Relaxed structures: CuZn

In CuZn, every Zn atom was replaced by Sc or Y. Each began in the structure of CuZn, and the atoms and the lattice relaxed within its symmetry.

CuZn (Pm-3m), relaxed in LDA (SIESTA):
{"group": "Pm-3m", "cell": {"a": 2.863}, "sites": [["Cu", "1a", 0, 0, 0], ["Zn", "1b", 0.5, 0.5, 0.5]]}

CuSc (Pm-3m), relaxed in PBEsol (Quantum ESPRESSO):
{"group": "Pm-3m", "cell": {"a": 3.203}, "sites": [["Cu", "1a", 0, 0, 0], ["Sc", "1b", 0.5, 0.5, 0.5]]}

CuSc (Pm-3m), relaxed in LDA (SIESTA):
{"group": "Pm-3m", "cell": {"a": 3.153}, "sites": [["Cu", "1a", 0, 0, 0], ["Sc", "1b", 0.5, 0.5, 0.5]]}

CuY (Pm-3m), relaxed in LDA (SIESTA):
{"group": "Pm-3m", "cell": {"a": 3.365}, "sites": [["Cu", "1a", 0, 0, 0], ["Y", "1b", 0.5, 0.5, 0.5]]}
